Relaxed structures: ZrCuSn

In ZrCuSn, every Cu atom was replaced by Pd, Ag or Au. Each began in the structure of ZrCuSn, and the atoms and the lattice relaxed within its symmetry.

ZrCuSn (Pnma), relaxed in PBEsol (VASP):
{"group": "Pnma", "cell": {"a": 6.616, "b": 4.315, "c": 7.65}, "sites": [["Cu", "4c", 0.1968, 0.75, 0.5866], ["Sn", "4c", 0.2195, 0.25, 0.4131], ["Zr", "4c", 0.0007, 0.25, 0.7858]]}

ZrCuSn (Pnma), relaxed in TM (VASP):
{"group": "Pnma", "cell": {"a": 6.636, "b": 4.301, "c": 7.674}, "sites": [["Cu", "4c", 0.1994, 0.75, 0.5883], ["Sn", "4c", 0.2146, 0.25, 0.414], ["Zr", "4c", 0.0014, 0.25, 0.7891]]}

ZrPdSn (Pnma), relaxed in r2SCAN (VASP) (doubtful: it relaxed to a cell whose proportions differ from the given one's by over 8%):
{"group": "Pnma", "cell": {"a": 6.999, "b": 4.257, "c": 7.993}, "sites": [["Pd", "4c", 0.1361, 0.75, 0.5638], ["Sn", "4c", 0.2477, 0.75, 0.8865], ["Zr", "4c", 0.0252, 0.75, 0.2003]]}

ZrAgSn (Pnma), relaxed in r2SCAN (VASP):
{"group": "Pnma", "cell": {"a": 6.675, "b": 4.58, "c": 8.166}, "sites": [["Ag", "4c", 0.1859, 0.75, 0.5799], ["Sn", "4c", 0.2469, 0.25, 0.409], ["Zr", "4c", 0.0096, 0.75, 0.2217]]}

ZrAuSn (Pnma), relaxed in TM (VASP):
{"group": "Pnma", "cell": {"a": 6.618, "b": 4.551, "c": 8.076}, "sites": [["Au", "4c", 0.1957, 0.75, 0.584], ["Sn", "4c", 0.2351, 0.25, 0.4118], ["Zr", "4c", 0.0045, 0.75, 0.2193]]}

ZrAuSn (Pnma), held on the lattice of ZrCuSn, relaxed in PBEsol (VASP):
{"group": "Pnma", "cell": {"a": 6.616, "b": 4.315, "c": 7.65}, "sites": [["Au", "4c", 0.1873, 0.75, 0.5815], ["Sn", "4c", 0.231, 0.25, 0.4071], ["Zr", "4c", 0.0062, 0.75, 0.208]]}

ZrAuSn (Pnma), held on the lattice of ZrCuSn, relaxed in r2SCAN (VASP):
{"group": "Pnma", "cell": {"a": 6.706, "b": 4.323, "c": 7.721}, "sites": [["Au", "4c", 0.1853, 0.75, 0.583], ["Sn", "4c", 0.2286, 0.25, 0.4067], ["Zr", "4c", 0.0059, 0.75, 0.2047]]}
